Relaxed structures: Ba2SrSO6

Hydrostatic pressure was applied to Ba2SrSO6. The atoms and the lattice relaxed at each pressure.

Ba2SrSO6 (Fm-3m), at 1.5 GPa, relaxed in r2SCAN (our DFT code):
{"group": "Fm-3m", "cell": {"a": 8.152}, "sites": [["Ba", "8c", 0.25, 0.25, 0.25], ["O", "24e", 0, 0, 0.2925], ["S", "4b", 0, 0, 0.5], ["Sr", "4a", 0, 0, 0]]}

Ba2SrSO6 (Fm-3m), at 1.5 GPa, relaxed in PBEsol (our DFT code):
{"group": "Fm-3m", "cell": {"a": 8.097}, "sites": [["Ba", "8c", 0.25, 0.25, 0.25], ["O", "24e", 0, 0, 0.2913], ["S", "4b", 0, 0, 0.5], ["Sr", "4a", 0, 0, 0]]}

Ba2SrSO6 (Fm-3m), at 1.5 GPa, relaxed in LDA (SIESTA):
{"group": "Fm-3m", "cell": {"a": 8.046}, "sites": [["Ba", "8c", 0.25, 0.25, 0.25], ["O", "24e", 0, 0, 0.2897], ["S", "4b", 0, 0, 0.5], ["Sr", "4a", 0, 0, 0]]}

Ba2SrSO6 (Fm-3m), at 3 GPa, relaxed in r2SCAN (our DFT code):
{"group": "Fm-3m", "cell": {"a": 8.122}, "sites": [["Ba", "8c", 0.25, 0.25, 0.25], ["O", "24e", 0, 0, 0.2922], ["S", "4b", 0, 0, 0.5], ["Sr", "4a", 0, 0, 0]]}

Ba2SrSO6 (Fm-3m), at 3 GPa, relaxed in PBEsol (our DFT code):
{"group": "Fm-3m", "cell": {"a": 8.068}, "sites": [["Ba", "8c", 0.25, 0.25, 0.25], ["O", "24e", 0, 0, 0.291], ["S", "4b", 0, 0, 0.5], ["Sr", "4a", 0, 0, 0]]}

Ba2SrSO6 (Fm-3m), at 3 GPa, relaxed in LDA (SIESTA):
{"group": "Fm-3m", "cell": {"a": 8.02}, "sites": [["Ba", "8c", 0.25, 0.25, 0.25], ["O", "24e", 0, 0, 0.2895], ["S", "4b", 0, 0, 0.5], ["Sr", "4a", 0, 0, 0]]}

Ba2SrSO6 (Fm-3m), at 4.5 GPa, relaxed in r2SCAN (our DFT code):
{"group": "Fm-3m", "cell": {"a": 8.094}, "sites": [["Ba", "8c", 0.25, 0.25, 0.25], ["O", "24e", 0, 0, 0.2919], ["S", "4b", 0, 0, 0.5], ["Sr", "4a", 0, 0, 0]]}

Ba2SrSO6 (Fm-3m), at 4.5 GPa, relaxed in PBEsol (our DFT code):
{"group": "Fm-3m", "cell": {"a": 8.04}, "sites": [["Ba", "8c", 0.25, 0.25, 0.25], ["O", "24e", 0, 0, 0.2907], ["S", "4b", 0, 0, 0.5], ["Sr", "4a", 0, 0, 0]]}

Ba2SrSO6 (Fm-3m), at 4.5 GPa, relaxed in LDA (SIESTA):
{"group": "Fm-3m", "cell": {"a": 7.995}, "sites": [["Ba", "8c", 0.25, 0.25, 0.25], ["O", "24e", 0, 0, 0.2893], ["S", "4b", 0, 0, 0.5], ["Sr", "4a", 0, 0, 0]]}
